Relaxed structures: CoPt2Cu4

In CoPt2Cu4, a fraction x of the Pt atoms was replaced by Ni. Every composition used one cell of 14 atoms with 4 of these sites, and the atoms and the lattice relaxed.

CoPt2Cu4 (Immm), spin-polarized, relaxed in PBEsol:
{"group": "Immm", "cell": {"a": 2.671, "b": 3.589, "c": 18.161}, "sites": [["Co", "2a", 0, 0, 0], ["Cu", "4i", 0, 0, 0.2851], ["Cu", "4i", 0, 0, 0.4329], ["Pt", "4i", 0, 0, 0.1406]]}

CoNi2Cu4 (Immm), spin-polarized, relaxed in PBEsol:
{"group": "Immm", "cell": {"a": 2.468, "b": 3.577, "c": 17.271}, "sites": [["Co", "2a", 0, 0, 0], ["Cu", "4i", 0, 0, 0.2863], ["Cu", "4i", 0, 0, 0.4286], ["Ni", "4i", 0, 0, 0.1413]]}
